Relaxed structures: AlGaAs2

In AlGaAs2, one As atom in 16 (next to 2 Al and 2 Ga) was replaced by Ge, Se or Te. All runs used one cell of 32 atoms, in which the atoms and the lattice relaxed.

AlGaAs2 (I-4m2), relaxed in PBEsol (GPAW):
{"group": "I-4m2", "cell": {"a": 8.052, "c": 11.352}, "sites": [["Al", "8i", 0, 0.2494, 0.3752], ["As", "2a", 0, 0, 0], ["As", "2b", 0, 0, 0.5], ["As", "4f", 0, 0.5, 0.0009], ["As", "8h", 0.2494, 0.2506, 0.25], ["Ga", "8i", 0, 0.2504, 0.8749]]}

Ge substituting for As (next to 2 Al and 2 Ga) in AlGaAs2 (I-4m2), 1 in 16, relaxed in PBEsol (GPAW):
32
Lattice="5.6622 0 -5.6622 5.6921 0 5.6921 0 -11.4437 0" pbc="T T T"
Ga 5.619 -0.014 -5.619
Ge 4.247 -9.961 -4.247
As 4.247 -4.299 -4.247
Ga 2.874 -0.014 -2.874
Al 8.503 -11.442 -2.811
Al 5.677 -8.574 -2.816
Al 2.828 -5.728 -2.828
Ga 5.671 -2.862 -2.822
As 1.416 -10.031 -1.416
As 7.093 -10.01 -1.401
As 4.258 -7.143 -1.403
As 1.416 -4.293 -1.416
As 7.093 -4.301 -1.401
As 4.251 -1.436 -1.395
Al 5.682 -11.442 0.01
Ga 2.836 -8.59 0.005
Al 8.508 -8.574 0.015
Al 0.003 -5.728 -0.003
Ga 5.665 -5.714 0.028
Al 2.836 -2.875 0.004
Ga 8.514 -2.862 0.021
As 4.262 -10.02 1.431
As 1.428 -7.143 1.427
As 7.095 -7.143 1.434
As 4.262 -4.27 1.431
As 1.436 -1.436 1.42
As 7.087 -1.436 1.442
Ga 2.859 -5.714 2.833
Ga 5.687 -8.59 2.856
Al 5.688 -2.875 2.857
As 4.265 -7.143 4.264
As 4.273 -1.436 4.256

Se substituting for As (next to 2 Al and 2 Ga) in AlGaAs2 (I-4m2), 1 in 16, relaxed in PBEsol (GPAW):
32
Lattice="5.7247 0 -5.7247 5.7063 0 5.7063 0 -11.3259 0" pbc="T T T"
Se 4.294 -9.909 -4.294
As 7.138 -7.077 -4.303
As 4.294 -4.266 -4.294
Al 2.861 -5.654 -2.861
Ga 8.568 -5.658 -2.862
Ga 5.714 -2.839 -2.873
Al 5.751 -8.454 -2.836
Ga 2.781 -0.06 -2.781
As 1.431 -9.853 -1.431
As 7.147 -9.927 -1.44
As 4.284 -7.077 -1.449
As 10.01 -7.077 -1.432
As 1.431 -4.247 -1.431
As 7.147 -4.237 -1.44
As 4.302 -1.423 -1.421
Ga 0.082 -0.06 -0.082
Al 5.71 -11.322 -0.004
Ga 2.877 -8.479 0.015
Al 8.542 -8.454 -0.045
Al 0.002 -5.654 -0.002
Ga 5.725 -5.658 -0.019
Al 2.857 -2.835 -0.006
Ga 8.58 -2.839 -0.007
As 4.284 -9.927 1.422
As 7.155 -7.077 1.423
As 4.284 -4.246 1.422
As 1.442 -1.423 1.439
As 7.127 -1.423 1.404
Al 2.859 -11.322 2.848
Ga 5.691 -8.479 2.829
Al 5.712 -2.835 2.85
As 4.267 -1.423 4.265

Te substituting for As (next to 2 Al and 2 Ga) in AlGaAs2 (I-4m2), 1 in 16, relaxed in PBEsol (GPAW):
32
Lattice="5.7415 0 -5.7415 5.7365 0 5.7365 0 -11.3732 0" pbc="T T T"
Te 4.306 -9.954 -4.306
As 4.306 -4.282 -4.306
Al 2.869 -5.67 -2.869
Ga 5.736 -2.862 -2.876
Al 5.844 -8.403 -2.768
Ga 2.747 -0.137 -2.747
As 7.174 -9.974 -1.438
As 1.435 -9.91 -1.435
As 4.291 -7.08 -1.425
As 1.435 -4.262 -1.435
As 7.174 -4.263 -1.438
As 4.325 -1.451 -1.402
Al 8.504 -8.403 -0.108
Ga 0.124 -0.137 -0.124
Al 5.728 -11.368 0.008
Ga 2.888 -8.527 0.017
Al 0.002 -5.67 -0.002
Ga 5.733 -5.658 0.004
Al 2.875 -2.867 0.004
Ga 8.612 -2.862 0
As 4.304 -9.965 1.433
As 1.446 -7.08 1.42
As 7.161 -7.08 1.446
As 4.304 -4.252 1.433
As 7.138 -1.451 1.412
As 1.469 -1.451 1.454
Ga 5.72 -8.527 2.849
Al 2.879 -11.368 2.857
Ga 2.874 -5.658 2.862
Al 5.732 -2.867 2.862
As 4.316 -7.08 4.29
As 4.283 -1.451 4.267
